Crystal record: YAuO (P4/nmm)

The starting structure is a calculated one from the Alexandria database (agm005628596).

Structure relaxed by r2SCAN in our DFT code. Relaxed separately: PBEsol (our DFT code) and the machine-learned potential MACE-MPA-0.

Computing times, on virtual CPUs of a shared AMD EPYC server
Method | k-points | One run
r2SCAN (our DFT code) | 7×7×4 | 32 s on 1 CPU
r2SCAN (VASP) | 7×7×4 | not given
PBEsol (our DFT code) | 7×7×4 | 17 s on 1 CPU
r2SCAN+rVV10 (our DFT code) | 7×7×4 | 20 s on 1 CPU
MACE-MPA-0 | n/a | under 1 s on 1 CPU
One run is the wall time to compute the 6-atom cell from scratch, at fixed geometry with those k-points, plus any analysis of its bands, orbitals and charges, which differs between methods.

The crystal is tetragonal (P4/nmm). Its primitive cell in POSCAR format:
YAuO
1.0
3.8525 0 0
0 3.8525 0
0 0 7.2042
O Y Au
2 2 2
Direct
0 0 0
0.5 0.5 0
0.5 0 0.1542
0 0.5 0.8458
0.5 0 0.5817
0 0.5 0.4183

At 0 K, PBEsol finds no imaginary vibration at the zone centre.

Property | r2SCAN | PBEsol | MACE-MPA-0
Formation energy (eV/atom) | −2.450 | −2.277 | −2.333
Volume per atom (Å³) | 17.82 | 17.30 | 18.14
Bulk modulus (GPa) | n/a | 99 | 96
Shear modulus (GPa) | n/a | 33 | 39
Debye temperature from elasticity (K) | n/a | 239 | 262
Highest TO phonon at Γ (cm⁻¹) | n/a | 545 | 494

It has no band gap in r2SCAN.